Relaxed structures: AgCuAl3

In AgCuAl3, one Ag atom in 9 (site 3 of 3) was replaced by Au or Pb. All runs used one cell of 45 atoms, in which the atoms and the lattice relaxed.

Au substituting for Ag (site 3 of 3) in AgCuAl3 (P3m1), 1 in 9, relaxed in PBEsol (VASP):
{"group": "P31m", "cell": {"a": 7.324, "c": 15.494}, "sites": [["Ag", "1a", 0, 0, 0.2764], ["Ag", "2b", "1/3", "2/3", 0.2789], ["Ag", "2b", "1/3", "2/3", 0.6148], ["Ag", "3c", 0, 0.3344, 0.0508], ["Al", "1a", 0, 0, 0.1118], ["Al", "1a", 0, 0, 0.4479], ["Al", "1a", 0, 0, 0.7845], ["Al", "2b", "1/3", "2/3", 0.1136], ["Al", "2b", "1/3", "2/3", 0.4509], ["Al", "2b", "1/3", "2/3", 0.7864], ["Al", "3c", 0, 0.3327, 0.8779], ["Al", "3c", 0, 0.3336, 0.5484], ["Al", "3c", 0, 0.3338, 0.2162], ["Al", "3c", 0, 0.6674, 0.9815], ["Al", "3c", 0, 0.6676, 0.3482], ["Al", "3c", 0, 0.6699, 0.6827], ["Au", "1a", 0, 0, 0.6098], ["Cu", "1a", 0, 0, 0.9421], ["Cu", "2b", "1/3", "2/3", 0.9436], ["Cu", "3c", 0, 0.3341, 0.3897], ["Cu", "3c", 0, 0.3376, 0.7216]]}

Pb substituting for Ag (site 3 of 3) in AgCuAl3 (P3m1), 1 in 9, relaxed in PBEsol (VASP):
45
Lattice="6.3146 3.6257 0.2041 -6.3054 3.6098 -0.3666 0.7261 -0.358 16.2229" pbc="T T T"
Ag -4.24 2.468 0.561
Ag -0.012 2.505 0.755
Ag 4.179 2.557 0.964
Al -0.102 4.949 1.72
Al -2.168 1.345 1.755
Al 2.071 1.322 1.866
Al -4.36 2.517 3.128
Al -0.097 2.522 3.298
Al 4.079 2.642 3.618
Ag -0.229 4.926 4.297
Ag 1.988 1.353 4.424
Ag -2.262 1.503 4.37
Al 2.064 3.777 5.521
Cu -4.426 2.636 5.632
Al 6.084 3.756 5.55
Cu -0.138 2.614 5.806
Al -2.258 3.8 5.77
Cu 4.145 2.625 6.734
Al 0.058 4.967 7.033
Al 1.727 1.382 7.059
Al -1.199 1.246 7.615
Al 2.582 3.775 8.268
Pb -3.414 3.008 8.689
Al -1.829 5.561 8.907
Al 0.987 1.964 9.482
Ag 0.546 4.716 9.631
Ag -1.222 0.785 10.209
Al -5.327 3.245 11
Al -1.241 3.299 11.042
Al 2.878 3.18 11.183
Cu -1.211 5.692 11.645
Cu -3.281 2.001 11.702
Cu 0.848 2.012 11.946
Al -3.324 4.471 12.465
Al 0.872 4.448 12.675
Al -1.27 0.853 12.851
Al -3.415 2.09 14.102
Al -1.267 5.67 14.099
Al 0.798 2.076 14.32
Cu -3.431 4.508 15.001
Cu 0.771 4.512 15.225
Cu -1.34 0.898 15.312
Al -1.366 3.347 15.826
Al 2.843 3.315 15.931
Al 0.751 -0.298 15.962
